MgCu2F12 (P-4m2)

This crystal was derived from MgAu2F12 (P-4m2) by replacing Au by Cu.

Structure relaxed by r2SCAN+D3(BJ) in the program VASP. Relaxed separately: rev-vdW-DF2 (VASP) and the machine-learned potential SevenNet-l3i5+D3(BJ).

Computing times, on virtual CPUs of a shared Intel Xeon server
Method | k-points | One run
r2SCAN+D3(BJ) (VASP) | 4×4×4 | not given
r2SCAN+D3(BJ) (GPAW) | 4×4×4 | 6.7 min on 8 CPUs
rev-vdW-DF2 (VASP) | 4×4×4 | not given
SevenNet-l3i5+D3(BJ) | n/a | 1.2 s on 1 CPU
One run is the wall time to compute the 15-atom cell from scratch, at fixed geometry with those k-points, plus any analysis of its bands, orbitals and charges, which differs between methods.

A machine-learned potential finds that this structure, once disturbed, distorts and gains at least 64 meV per atom.

The crystal is tetragonal, P-4m2 (No. 115), with a = 5.583 Å, c = 6.093 Å. Its sites are F 8l (0.208, 0.257, 0.211), 2g (1/2, 0, 0.490), 2g (1/2, 0, 0.070); Mg 1a (0, 0, 0); Cu 2g (0, 1/2, 0.224). Mg has 8 F at 2.25 Å; Cu has 6 F at 1.74 to 1.79 Å.

At 0 K, SevenNet-l3i5+D3(BJ) finds it unstable, with imaginary vibration at the zone centre (down to 94i cm⁻¹).

Property | Method and value
Band gap (eV) | r2SCAN+D3(BJ) gives 0.48, rev-vdW-DF2 gives 0.17
Formation energy (eV/atom) | r2SCAN+D3(BJ) gives −1.393, rev-vdW-DF2 gives −1.322, SevenNet-l3i5+D3(BJ) gives −1.267
Volume per atom (Å³) | r2SCAN+D3(BJ) gives 12.66, rev-vdW-DF2 gives 13.16, SevenNet-l3i5+D3(BJ) gives 13.73
Harmonic-mean hole mass (m_e) | r2SCAN+D3(BJ) gives 1.95

In r2SCAN+D3(BJ) the gap is nearly direct; the valence edge is mainly F p; the conduction edge is mainly F p and Cu d.